Relaxed structures: IrGe4

In IrGe4, one Ge atom in 24 (site 1 of 3) was replaced by Mn, Ag or Au. All runs used one cell of 30 atoms, in which the atoms and the lattice relaxed.

IrGe4 (P3121), relaxed in vdW-DF3-opt2 (Quantum ESPRESSO):
{"group": "P3_121", "cell": {"a": 6.244, "c": 7.839}, "sites": [["Ge", "3a", 0, 0.381, "2/3"], ["Ge", "3a", 0, 0.9172, "2/3"], ["Ge", "6c", 0.2201, 0.7342, 0.8854], ["Ir", "3b", 0, 0.6838, "1/6"]]}

Mn substituting for Ge (site 1 of 3) in IrGe4 (P3121), 1 in 24, spin-polarized, relaxed in r2SCAN (our DFT code):
30
Lattice="6.1962 0 0 -3.0981 5.4147 -0.0098 0 -0.0286 15.6199" pbc="T T T"
Ir 2.117 3.698 -0.004
Ge 2.289 1.195 0.384
Ge 5.959 0.39 1.321
Ge -1.905 3.337 1.294
Ge 0.961 3.996 2.251
Ir 1.971 -0.001 2.578
Ge 4.01 1.427 2.97
Ge 2.887 5.027 3.95
Ge 1.198 2.057 3.958
Ge -0.796 4.178 4.752
Ir 5.155 1.708 5.168
Ge 2.973 2.877 5.633
Mn 0.561 -0.012 6.508
Ge 3.769 -0.012 6.508
Ge -0.125 2.514 7.373
Ir 2.057 3.682 7.839
Ge 2.302 1.212 8.254
Ge -1.9 3.334 9.049
Ge -0.211 0.364 9.057
Ge 0.912 3.964 10.037
Ir -1.127 5.391 10.428
Ge 4.059 1.395 10.756
Ge 1.193 2.054 11.713
Ge 2.861 5.001 11.685
Ge -0.809 4.196 12.623
Ir -0.981 1.693 13.011
Ge 2.97 2.78 13.408
Ge 0.446 -0.026 14.318
Ge 3.804 -0.026 14.318
Ge -0.128 2.583 15.219

Mn substituting for Ge (site 1 of 3) in IrGe4 (P3121), 1 in 24, spin-polarized, relaxed in PBEsol (our DFT code):
30
Lattice="6.1792 0 0 -3.0896 5.3715 -0.0137 0 -0.0397 15.537" pbc="T T T"
Ir 2.113 3.681 -0.003
Ge 2.306 1.194 0.4
Ge 5.919 0.438 1.317
Ge -1.912 3.332 1.293
Ge 0.929 3.956 2.228
Ir 1.951 0.009 2.579
Ge 3.98 1.433 2.975
Ge 2.86 4.958 3.941
Ge 1.189 2.037 3.953
Ge -0.797 4.189 4.772
Ir 5.156 1.691 5.149
Ge 2.978 2.846 5.618
Mn 0.584 -0.017 6.474
Ge 3.82 -0.017 6.474
Ge -0.111 2.493 7.316
Ir 2.066 3.647 7.785
Ge 2.292 1.149 8.161
Ge -0.229 0.381 8.993
Ge -1.9 3.301 8.98
Ge 0.891 3.906 9.958
Ir -1.138 5.329 10.355
Ge 4.019 1.383 10.706
Ge 1.177 2.006 11.641
Ge 2.83 4.901 11.617
Ge -0.784 4.144 12.534
Ir 5.203 1.657 12.937
Ge 2.956 2.726 13.344
Ge 0.495 -0.036 14.242
Ge 3.814 -0.036 14.242
Ge -0.133 2.573 15.127

Mn substituting for Ge (site 1 of 3) in IrGe4 (P3121), 1 in 24, spin-polarized, relaxed in r2SCAN+rVV10 (our DFT code):
30
Lattice="6.1742 0 0 -3.0871 5.3945 -0.0089 0 -0.026 15.5706" pbc="T T T"
Ir 2.11 3.686 -0.003
Ge 2.284 1.19 0.383
Ge 5.933 0.398 1.317
Ge -1.9 3.327 1.29
Ge 0.956 3.976 2.245
Ir 1.962 0 2.571
Ge 3.994 1.424 2.96
Ge 1.193 2.046 3.948
Ge 2.872 5 3.938
Ge -0.789 4.163 4.738
Ir 5.137 1.699 5.154
Ge 2.96 2.865 5.616
Mn 0.574 -0.011 6.488
Ge 3.756 -0.011 6.488
Ge -0.127 2.508 7.351
Ir 2.05 3.674 7.813
Ge 2.299 1.21 8.229
Ge -0.215 0.373 9.028
Ge -1.894 3.327 9.018
Ge 0.907 3.949 10.006
Ir -1.125 5.373 10.396
Ge 4.043 1.396 10.722
Ge 2.845 4.975 11.65
Ge 1.188 2.046 11.676
Ge -0.803 4.183 12.584
Ir -0.978 1.687 12.97
Ge 2.957 2.769 13.366
Ge 0.454 -0.024 14.273
Ge 3.792 -0.024 14.273
Ge -0.13 2.577 15.171

Mn substituting for Ge (site 1 of 3) in IrGe4 (P3121), 1 in 24, spin-polarized, relaxed in HSE06 (our DFT code):
30
Lattice="6.1823 0 0 -3.0911 5.4073 -0.011 0 -0.0321 15.589" pbc="T T T"
Ir 2.104 3.685 -0.006
Ge 2.293 1.191 0.393
Ge 5.948 0.374 1.323
Ge 4.276 3.33 1.286
Ge 0.957 3.968 2.23
Ir -1.116 5.398 2.555
Ge 3.98 1.436 2.98
Ge 1.191 2.029 3.946
Ge 2.871 4.998 3.935
Ge -0.755 4.135 4.69
Ir 5.136 1.704 5.152
Ge 2.957 2.853 5.631
Mn 0.587 -0.013 6.495
Ge 3.762 -0.013 6.495
Ge -0.134 2.527 7.349
Ir 2.045 3.677 7.828
Ge 2.336 1.245 8.29
Ge -0.22 0.383 9.045
Ge -1.9 3.351 9.034
Ge 0.889 3.944 10
Ir 1.975 -0.018 10.425
Ge 4.049 1.412 10.75
Ge 1.185 2.05 11.694
Ge 2.857 5.006 11.657
Ge -0.798 4.189 12.587
Ir 5.195 1.695 12.986
Ge 2.955 2.746 13.405
Ge 0.443 -0.029 14.29
Ge 3.799 -0.029 14.29
Ge -0.136 2.602 15.164

Ag substituting for Ge (site 1 of 3) in IrGe4 (P3121), 1 in 24, relaxed in r2SCAN (our DFT code):
30
Lattice="6.2169 0 0 -3.1085 5.4087 -0.0004 0 -0.0012 15.6595" pbc="T T T"
Ge 2.282 1.183 0.376
Ge 5.962 0.365 1.339
Ge 4.295 3.324 1.296
Ge 0.942 3.987 2.237
Ir 1.962 0.001 2.57
Ge 4.004 1.414 2.984
Ge 1.184 2.05 3.975
Ge 2.893 5.034 3.992
Ge -0.72 4.156 4.721
Ir 5.137 1.732 5.17
Ge 2.952 2.879 5.659
Ag 0.83 0 6.525
Ge 3.803 0 6.525
Ge -0.157 2.529 7.39
Ir 2.029 3.676 7.879
Ge 2.388 1.252 8.329
Ge -0.215 0.374 9.057
Ge -1.924 3.358 9.074
Ge 0.895 3.994 10.065
Ir -1.146 5.407 10.48
Ge 4.05 1.42 10.812
Ge 2.853 5.043 11.71
Ge 1.187 2.084 11.753
Ge -0.827 4.225 12.673
Ir 5.221 1.722 13.055
Ge 2.972 2.803 13.451
Ge 0.429 -0.001 14.355
Ge 3.807 -0.001 14.355
Ge -0.137 2.604 15.257
Ir 2.112 3.685 15.654

Ag substituting for Ge (site 1 of 3) in IrGe4 (P3121), 1 in 24, relaxed in PBEsol (our DFT code):
30
Lattice="6.1835 0 0 -3.0917 5.3795 0.0006 0 0.0019 15.6126" pbc="T T T"
Ge 2.295 1.185 0.39
Ge 5.906 0.413 1.33
Ge 4.264 3.323 1.302
Ge 0.925 3.947 2.224
Ir 1.938 0.003 2.567
Ge 3.967 1.416 2.99
Ge 1.171 2.013 3.977
Ge 2.851 4.959 3.977
Ge -0.703 4.137 4.709
Ir 5.117 1.708 5.16
Ge 2.939 2.846 5.657
Ag 0.824 0.001 6.505
Ge 3.801 0.001 6.505
Ge -0.153 2.535 7.354
Ir 2.026 3.673 7.851
Ge 2.389 1.244 8.302
Ge -0.24 0.422 9.034
Ge -1.921 3.368 9.034
Ge 0.875 3.965 10.021
Ir -1.154 5.378 10.444
Ge 4.017 1.434 10.787
Ge 1.173 2.058 11.709
Ge 2.815 4.968 11.681
Ge -0.797 4.196 12.621
Ir 5.202 1.703 13.014
Ge 2.954 2.771 13.421
Ge 0.481 0.002 14.312
Ge 3.81 0.002 14.312
Ge -0.138 2.612 15.203
Ir 2.111 3.68 15.61

Ag substituting for Ge (site 1 of 3) in IrGe4 (P3121), 1 in 24, relaxed in r2SCAN+rVV10 (our DFT code):
30
Lattice="6.193 0 0 -3.0965 5.3898 0.0009 0 0.0025 15.6032" pbc="T T T"
Ge 2.278 1.178 0.376
Ge 5.935 0.374 1.332
Ge 4.278 3.314 1.296
Ge 0.94 3.967 2.235
Ir -1.144 5.39 2.563
Ge 3.986 1.411 2.974
Ge 1.179 2.036 3.965
Ge 2.875 5.006 3.976
Ge -0.716 4.14 4.707
Ir 5.119 1.721 5.154
Ge 2.939 2.87 5.636
Ag 0.829 0.001 6.501
Ge 3.786 0.001 6.501
Ge -0.158 2.521 7.367
Ir 2.022 3.67 7.849
Ge 2.38 1.252 8.297
Ge -0.222 0.386 9.027
Ge -1.918 3.356 9.039
Ge 0.89 3.981 10.029
Ir 1.953 0.002 10.44
Ge 4.037 1.425 10.769
Ge 1.182 2.078 11.708
Ge 2.838 5.018 11.671
Ge -0.819 4.214 12.628
Ir 5.203 1.717 13.007
Ge 2.959 2.794 13.402
Ge 0.438 0.002 14.303
Ge 3.796 0.002 14.303
Ge -0.138 2.601 15.205
Ir 2.106 3.677 15.6

Ag substituting for Ge (site 1 of 3) in IrGe4 (P3121), 1 in 24, relaxed in HSE06 (our DFT code):
30
Lattice="6.2034 0 0 -3.1017 5.3967 0.0009 0 0.0026 15.6051" pbc="T T T"
Ge 2.297 1.18 0.386
Ge 5.952 0.365 1.332
Ge 4.285 3.321 1.294
Ge 0.936 3.962 2.221
Ir -1.135 5.394 2.56
Ge 3.977 1.425 2.991
Ge 1.179 2.028 3.962
Ge 2.875 5.013 3.97
Ge -0.714 4.14 4.69
Ir 5.126 1.729 5.152
Ge 2.942 2.856 5.649
Ag 0.818 0.001 6.502
Ge 3.803 0.001 6.502
Ge -0.16 2.543 7.356
Ir 2.025 3.67 7.853
Ge 2.388 1.258 8.315
Ge 5.976 0.386 9.035
Ge -1.923 3.37 9.043
Ge 0.875 3.973 10.014
Ir 1.967 0.005 10.445
Ge 4.037 1.437 10.784
Ge 1.183 2.078 11.712
Ge 2.85 5.034 11.673
Ge -0.805 4.219 12.619
Ir 5.209 1.729 13.009
Ge 2.961 2.778 13.421
Ge 0.436 0.002 14.305
Ge 3.813 0.002 14.305
Ge -0.141 2.624 15.189
Ir 2.107 3.673 15.601

Au substituting for Ge (site 1 of 3) in IrGe4 (P3121), 1 in 24, relaxed in r2SCAN (our DFT code):
30
Lattice="6.2184 0 0 -3.1092 5.4122 -0.0015 0 -0.0044 15.6506" pbc="T T T"
Ge 2.286 1.186 0.377
Ge 5.964 0.373 1.332
Ge 4.297 3.33 1.299
Ge 0.935 3.994 2.23
Ir 1.961 0.002 2.575
Ge 4.006 1.418 2.979
Ge 1.182 2.059 3.958
Ge 2.889 5.05 3.985
Ge -0.733 4.186 4.747
Ir 5.14 1.745 5.167
Ge 2.947 2.87 5.653
Au 0.844 -0.002 6.521
Ge 3.825 -0.002 6.521
Ge -0.162 2.538 7.388
Ir 2.03 3.663 7.873
Ge 2.376 1.223 8.294
Ge 5.998 0.359 9.056
Ge 4.291 3.35 9.083
Ge 0.896 3.99 10.062
Ir -1.148 5.407 10.466
Ge 4.045 1.414 10.811
Ge 1.187 2.079 11.742
Ge 2.855 5.035 11.708
Ge -0.823 4.222 12.664
Ir 5.226 1.718 13.047
Ge 2.973 2.803 13.439
Ge 0.434 -0.004 14.346
Ge 3.812 -0.004 14.346
Ge -0.136 2.601 15.253
Ir 2.116 3.686 15.644

Au substituting for Ge (site 1 of 3) in IrGe4 (P3121), 1 in 24, relaxed in PBEsol (our DFT code):
30
Lattice="6.1849 0 0 -3.0925 5.3819 0.0005 0 0.0015 15.6133" pbc="T T T"
Ge 2.297 1.188 0.392
Ge 5.908 0.418 1.325
Ge 4.265 3.327 1.301
Ge 0.917 3.955 2.215
Ir 1.936 0.003 2.571
Ge 3.97 1.419 2.986
Ge 1.169 2.021 3.962
Ge 2.848 4.969 3.974
Ge -0.71 4.16 4.729
Ir 5.12 1.718 5.16
Ge 2.933 2.833 5.658
Au 0.847 0.001 6.506
Ge 3.823 0.001 6.506
Ge -0.16 2.55 7.354
Ir 2.028 3.665 7.851
Ge 2.382 1.223 8.283
Ge 5.94 0.414 9.038
Ge -1.924 3.362 9.049
Ge 0.877 3.964 10.025
Ir -1.157 5.38 10.441
Ge 4.009 1.428 10.796
Ge 1.173 2.056 11.711
Ge 2.816 4.965 11.687
Ge -0.795 4.195 12.62
Ir 5.205 1.702 13.015
Ge 2.954 2.774 13.42
Ge 0.486 0.001 14.312
Ge 3.812 0.001 14.312
Ge -0.139 2.611 15.205
Ir 2.112 3.683 15.609

Au substituting for Ge (site 1 of 3) in IrGe4 (P3121), 1 in 24, relaxed in vdW-DF3-opt2 (Quantum ESPRESSO):
30
Lattice="6.2298 0 0 -3.1149 5.4175 -0.0001 0 -0.0003 15.7145" pbc="T T T"
Ge 2.312 1.189 0.393
Ge 5.945 0.424 1.335
Ge 4.292 3.349 1.309
Ge 0.926 3.97 2.229
Ir -1.162 5.417 2.589
Ge 3.995 1.436 3.007
Ge 1.18 2.028 3.99
Ge 2.867 4.998 4
Ge -0.701 4.193 4.76
Ir 5.156 1.737 5.194
Ge 2.949 2.845 5.693
Au 0.86 0 6.548
Ge 3.86 0 6.548
Ge -0.166 2.572 7.402
Ir 2.041 3.681 7.902
Ge 2.414 1.225 8.335
Ge 5.982 0.419 9.095
Ge -1.935 3.389 9.105
Ge 0.88 3.981 10.089
Ir 1.953 0.001 10.507
Ge 4.04 1.448 10.866
Ge 1.178 2.068 11.786
Ge 2.83 4.993 11.76
Ge -0.802 4.228 12.702
Ir 5.24 1.716 13.1
Ge 2.967 2.784 13.509
Ge 0.491 0 14.405
Ge 3.843 0 14.405
Ge -0.148 2.633 15.301
Ir 2.125 3.701 15.71

Au substituting for Ge (site 1 of 3) in IrGe4 (P3121), 1 in 24, relaxed in r2SCAN+rVV10 (our DFT code):
30
Lattice="6.195 0 0 -3.0975 5.3922 0.0004 0 0.0012 15.5994" pbc="T T T"
Ge 2.281 1.181 0.376
Ge 5.937 0.38 1.327
Ge 4.28 3.319 1.296
Ge 0.933 3.974 2.226
Ir 1.951 0.001 2.567
Ge 3.99 1.414 2.97
Ge 1.176 2.045 3.949
Ge 2.872 5.019 3.972
Ge -0.726 4.168 4.731
Ir 5.121 1.733 5.153
Ge 2.934 2.86 5.634
Au 0.848 0 6.5
Ge 3.807 0 6.5
Ge -0.164 2.534 7.366
Ir 2.024 3.66 7.846
Ge 2.371 1.226 8.269
Ge 5.969 0.374 9.028
Ge -1.921 3.348 9.051
Ge 0.892 3.979 10.03
Ir 1.951 0 10.432
Ge 4.03 1.419 10.773
Ge 1.183 2.075 11.704
Ge 2.84 5.013 11.673
Ge -0.816 4.212 12.624
Ir 5.207 1.715 13.005
Ge 2.96 2.795 13.395
Ge 0.443 0.001 14.299
Ge 3.8 0.001 14.299
Ge -0.137 2.599 15.204
Ir 2.109 3.68 15.595

Au substituting for Ge (site 1 of 3) in IrGe4 (P3121), 1 in 24, relaxed in HSE06 (our DFT code):
30
Lattice="6.2025 0 0 -3.1012 5.3975 0.0001 0 0.0003 15.604" pbc="T T T"
Ge 2.299 1.184 0.389
Ge 5.951 0.372 1.328
Ge 4.284 3.324 1.293
Ge 0.926 3.965 2.213
Ir -1.137 5.396 2.564
Ge 3.982 1.425 2.985
Ge 1.178 2.036 3.95
Ge 2.873 5.024 3.968
Ge -0.727 4.166 4.715
Ir 5.127 1.738 5.153
Ge 2.937 2.84 5.653
Au 0.836 0 6.502
Ge 3.815 0 6.502
Ge -0.165 2.557 7.351
Ir 2.026 3.659 7.851
Ge 2.374 1.232 8.289
Ge 5.975 0.373 9.035
Ge -1.924 3.361 9.053
Ge 0.881 3.972 10.018
Ir 1.965 0.002 10.44
Ge 4.027 1.432 10.79
Ge 1.183 2.074 11.711
Ge 2.849 5.026 11.676
Ge -0.802 4.214 12.615
Ir 5.21 1.725 13.008
Ge 2.961 2.78 13.418
Ge 0.438 0 14.304
Ge 3.813 0 14.304
Ge -0.14 2.618 15.19
Ir 2.109 3.673 15.599
